Relaxed structures: InBP2

Hydrostatic pressure was applied to InBP2. The atoms and the lattice relaxed at each pressure.

InBP2 (R3m), at 1.5 GPa, relaxed in PBEsol (Quantum ESPRESSO):
{"group": "R3m", "cell": {"a": 3.596, "c": 18.761}, "sites": [["B", "3a", 0, 0, 0.5022], ["In", "3a", 0, 0, 0.0048], ["P", "3a", 0, 0, 0.138], ["P", "3a", 0, 0, 0.605]]}

InBP2 (R3m), at 3 GPa, relaxed in PBEsol (Quantum ESPRESSO):
{"group": "R3m", "cell": {"a": 3.567, "c": 18.742}, "sites": [["B", "3a", 0, 0, 0.498], ["In", "3a", 0, 0, 0.9947], ["P", "3a", 0, 0, 0.3954], ["P", "3a", 0, 0, 0.8619]]}

InBP2 (R3m), at 4.5 GPa, relaxed in PBEsol (Quantum ESPRESSO):
{"group": "R3m", "cell": {"a": 3.536, "c": 18.741}, "sites": [["B", "3a", 0, 0, 0.5018], ["In", "3a", 0, 0, 0.0059], ["P", "3a", 0, 0, 0.1381], ["P", "3a", 0, 0, 0.6041]]}

InBP2 (R3m), at 6 GPa, relaxed in PBEsol (Quantum ESPRESSO):
{"group": "R3m", "cell": {"a": 3.499, "c": 18.789}, "sites": [["B", "3a", 0, 0, 0.4984], ["In", "3a", 0, 0, 0.9932], ["P", "3a", 0, 0, 0.3966], ["P", "3a", 0, 0, 0.8618]]}
